Relaxed structures: Sc4Pd2AgIn

One point defect at a time was put into Sc4Pd2AgIn: Pd vacancy; H interstitial. The perfect cell has 32 atoms. Its lattice was held, and the atoms relaxed.

A neutral Pd vacancy in Sc4Pd2AgIn (R-3m), 32-atom cell, relaxed in r2SCAN:
{"group": "R3m", "cell": {"a": 9.576, "c": 23.531}, "sites": [["Ag", "3a", 0, 0, 0.0037], ["Ag", "9b", 0.0023, 0.5011, 0.9987], ["In", "3a", 0, 0, 0.5013], ["In", "9b", 0.0026, 0.5013, 0.4999], ["Pd", "3a", 0, 0, 0.7566], ["Pd", "9b", 0.0049, 0.5025, 0.7547], ["Pd", "9b", 0.0073, 0.5036, 0.2443], ["Sc", "3a", 0, 0, 0.1232], ["Sc", "3a", 0, 0, 0.3723], ["Sc", "3a", 0, 0, 0.6277], ["Sc", "3a", 0, 0, 0.8808], ["Sc", "9b", 0.0013, 0.5007, 0.3719], ["Sc", "9b", 0.0018, 0.5009, 0.1203], ["Sc", "9b", 0.0029, 0.5015, 0.8785], ["Sc", "9b", 0.0036, 0.5018, 0.6282]]}

A neutral Pd vacancy in Sc4Pd2AgIn (R-3m), 32-atom cell, relaxed in PBEsol:
{"group": "R3m", "cell": {"a": 9.489, "c": 23.317}, "sites": [["Ag", "3a", 0, 0, 0.9935], ["Ag", "9b", 0.1674, 0.3348, 0.3348], ["In", "3a", 0, 0, 0.4981], ["In", "9b", 0.1697, 0.3395, 0.8338], ["Pd", "3a", 0, 0, 0.2413], ["Pd", "9b", 0.1707, 0.3413, 0.5794], ["Pd", "9b", 0.1713, 0.3425, 0.0898], ["Sc", "3a", 0, 0, 0.1172], ["Sc", "3a", 0, 0, 0.3722], ["Sc", "3a", 0, 0, 0.6282], ["Sc", "3a", 0, 0, 0.8746], ["Sc", "9b", 0.1675, 0.335, 0.9616], ["Sc", "9b", 0.1684, 0.3368, 0.2134], ["Sc", "9b", 0.1686, 0.3371, 0.7053], ["Sc", "9b", 0.1689, 0.3379, 0.4551]]}

A neutral H interstitial in Sc4Pd2AgIn (R-3m), 32-atom cell, relaxed in r2SCAN:
33
Lattice="9.5762 0 0 -4.7881 -8.2932 0 4.7881 2.7644 -7.8435" pbc="T T T"
Ag 4.775 -5.56 -7.691
Sc 4.772 -2.765 -6.952
Sc 7.15 1.379 -6.958
Sc 11.973 1.381 -6.959
Sc 9.558 -2.749 -6.927
H 4.766 1.197 -6.778
Pd 9.574 0.127 -5.896
Pd 2.405 -4.208 -5.824
Pd 7.118 -4.2 -5.814
Pd 4.774 -0.137 -5.57
Sc -0.022 -5.524 -5.065
Sc 2.326 -1.419 -5.021
Sc 7.224 -1.412 -5.027
Sc 4.768 -5.517 -4.906
In 4.782 -2.666 -3.973
In 2.433 1.346 -3.957
In 7.098 1.351 -3.955
In -0.015 -2.826 -3.878
Sc 2.423 -4.156 -2.892
Sc 7.128 -4.162 -2.887
Sc 9.555 -0.003 -2.945
Sc 4.768 0 -2.739
Pd -0.004 -5.435 -2.186
Pd 2.298 -1.424 -2.1
Pd 7.227 -1.432 -2.109
Pd 4.775 -5.605 -1.9
Sc -2.371 -6.899 -0.936
Sc 2.344 -6.903 -0.936
Sc -0.019 -2.764 -0.928
Sc 4.771 -2.756 -0.939
Ag 4.783 -8.154 -0.16
Ag 2.39 -4.148 -0.056
Ag 7.143 -4.143 -0.046

A neutral H interstitial in Sc4Pd2AgIn (R-3m), 32-atom cell, relaxed in PBEsol:
33
Lattice="9.4888 0 0 -4.7444 -8.2175 0 4.7444 2.7392 -7.7723" pbc="T T T"
Ag 4.731 -5.504 -7.592
Sc 4.727 -2.73 -6.888
Sc 9.471 -2.724 -6.86
Sc 7.079 1.362 -6.898
Sc 11.87 1.367 -6.9
H 4.724 1.191 -6.717
Pd 2.395 -4.173 -5.779
Pd 7.035 -4.161 -5.767
Pd 9.492 0.129 -5.844
Pd 4.73 -0.129 -5.494
Sc -0.024 -5.466 -5.029
Sc 2.302 -1.411 -4.981
Sc 7.164 -1.402 -4.988
Sc 4.723 -5.47 -4.84
In 4.742 -2.633 -3.938
In 2.425 1.325 -3.926
In 7.015 1.332 -3.921
In -0.015 -2.799 -3.835
Sc 2.405 -4.12 -2.872
Sc 7.061 -4.129 -2.866
Sc 9.465 0.004 -2.928
Sc 4.723 -0.004 -2.692
Pd -0.001 -5.385 -2.174
Pd 2.265 -1.412 -2.091
Pd 7.169 -1.423 -2.103
Pd 4.732 -5.553 -1.865
Sc -2.343 -6.835 -0.928
Sc 2.318 -6.842 -0.927
Sc -0.019 -2.74 -0.919
Sc 4.726 -2.725 -0.93
Ag 4.744 -8.082 -0.168
Ag 2.374 -4.115 -0.065
Ag 7.068 -4.106 -0.053
